Relaxed structures: GaAl2N2As

Films of GaAl2N2As with (100) faces were cut to different thicknesses. Each has the bulk's composition, and bare surfaces. Indices refer to the conventional cell of the ordered crystal (P21). The in-plane lattice was held at the bulk's, and all atoms relaxed.

The (100) surface of GaAl2N2As (P21), 5.2 Å film, relaxed in PBE (VASP):
12
Lattice="5.527 0 0 0 5.94 0 0 0 16.5142" pbc="T T F"
As 0.665 1.242 5.789
Ga 5.393 5.138 6.823
Al 2.792 0.876 6.96
N 3.535 5.151 7.19
Al 5.467 2.158 8.174
N 3.482 2.139 8.251
N 0.718 3.941 8.263
Al 2.703 3.923 8.34
N 0.772 0.93 9.324
Al 0.029 5.204 9.554
Ga 2.63 0.942 9.691
As 3.429 4.838 10.726

The (100) surface of GaAl2N2As (P21), 10.3 Å film, relaxed in PBE (VASP):
24
Lattice="5.527 0 0 0 5.94 0 0 0 21.6878" pbc="T T F"
As 0.651 1.276 6.097
N 3.442 5.032 6.777
Ga 5.314 5.083 6.791
Al 2.836 0.794 7.046
Al 2.64 3.861 7.97
N 0.712 3.974 8.144
N 3.452 2.136 8.275
Al 5.419 2.213 8.344
Al 0.391 5.214 9.634
N 0.637 1.199 9.851
Ga 2.648 1.393 10.047
As 3.472 5.05 9.96
Ga 5.412 1.787 11.641
As 0.709 4.071 11.728
N 3.4 1.981 11.837
Al 3.155 3.906 12.054
Al 2.655 0.967 13.343
N 0.689 1.044 13.413
N 3.476 5.146 13.544
Al 5.403 5.259 13.718
Al 0.073 2.386 14.641
Ga 2.55 4.038 14.897
N 0.678 4.088 14.911
As 3.414 1.905 15.59

The (100) surface of GaAl2N2As (P21), 15.5 Å film, relaxed in PBE (VASP):
36
Lattice="5.527 0 0 0 5.94 0 0 0 26.8614" pbc="T T F"
As 0.638 1.265 6.065
N 3.442 5.037 6.825
Ga 5.313 5.091 6.837
Al 2.824 0.801 7.014
Al 2.64 3.866 8.016
N 3.446 2.128 8.244
N 0.707 3.971 8.191
Al 5.415 2.199 8.32
Al 0.37 5.192 9.698
N 0.626 1.178 9.813
Ga 2.643 1.371 9.983
As 3.453 5.011 10.042
Ga 5.387 1.77 11.594
N 3.39 1.974 11.735
As 0.695 4.031 11.825
Al 3.137 3.863 12.169
Al 2.608 0.913 13.136
N 0.689 1.034 13.281
N 3.452 5.187 13.581
Al 5.372 5.307 13.726
Al 0.373 2.357 14.693
As 3.458 2.19 15.036
N 0.626 4.247 15.126
Ga 2.624 4.45 15.267
As 0.689 1.209 16.82
Ga 5.407 4.85 16.878
N 3.389 5.042 17.048
Al 3.134 1.028 17.163
Al 2.651 4.021 18.541
N 0.683 4.092 18.617
N 3.47 2.249 18.67
Al 5.403 2.355 18.846
Al 0.061 5.42 19.847
Ga 2.55 1.129 20.024
N 0.678 1.184 20.036
As 3.401 4.956 20.796
